Cubic Ba2Ge from first principles

This crystal was built from Mg2Ge (Fm-3m) by replacing Mg by Ba.

VASP relaxed the cell in r2SCAN, with PBE PAW potentials (Ge_d, Ba_sv_GW), a 520 eV cutoff, Gaussian smearing of 0.02 eV. A copy was also relaxed with the hybrid HSE06 (VASP) and PBEsol (VASP).

Computing times, on virtual CPUs of a shared Intel Xeon server
Method | k-points | One run
r2SCAN (VASP) | 7×7×7 | not given
PBEsol (VASP) | 7×7×7 | not given
SCAN (GPAW) | 7×7×7 | 61 s on 2 CPUs
TASK (VASP) | 7×7×7 | not given
r2SCANh (VASP) | 3×3×3 | not given
HSE06 (VASP) | 3×3×3 | not given
One run is the wall time to compute the 3-atom cell from scratch, at fixed geometry with those k-points, plus any analysis of its bands, orbitals and charges, which differs between methods. Semilocal runs correct the energies, forces and stresses of r2SCANh (VASP) and HSE06 (VASP) for a coarse k-mesh, and a single run's time leaves them out.

The thermal expansion is from quasi-harmonic theory to first order, for the perfect crystal. Against 74 measured crystals, r2SCAN's mean coefficient was typically 10% off, and one time in ten 30% or more. PBEsol's was no worse, at 9% and 21%. The phonons were computed in supercells, with k-meshes of their own. The HSE06 k-mesh is coarse, which can put its gap about 0.05 eV off.

The crystal is cubic (Fm-3m). Its primitive cell in fractional coordinates:
a, b, c = 5.666, 5.666, 5.666 Å; α, β, γ = 60°, 60°, 60°
Ba 0.25 0.25 0.25
Ba 0.75 0.75 0.75
Ge 0 0 0

Method | Band gap (eV) | Formation energy (eV/atom) | Volume per atom (Å³) | Mean linear thermal expansion coefficient at 300 K (10⁻⁶/K)
r2SCAN | 0.16 | −0.603 | 42.87 | 17.3
HSE06 | 0.37 | −0.537 | 43.10 | n/a
PBEsol | 0.00 | −0.479 | 40.43 | 18.1

The r2SCAN gap is so narrow that the bands may be crossed or inverted. TASK in the program VASP disagrees on the band gap, giving 0.66 eV.

A sample of this composition has been made, with a cell that fits Pnma (quoted by Freccero et al., 2023).

At 0 K, r2SCAN finds no imaginary vibration at the zone centre.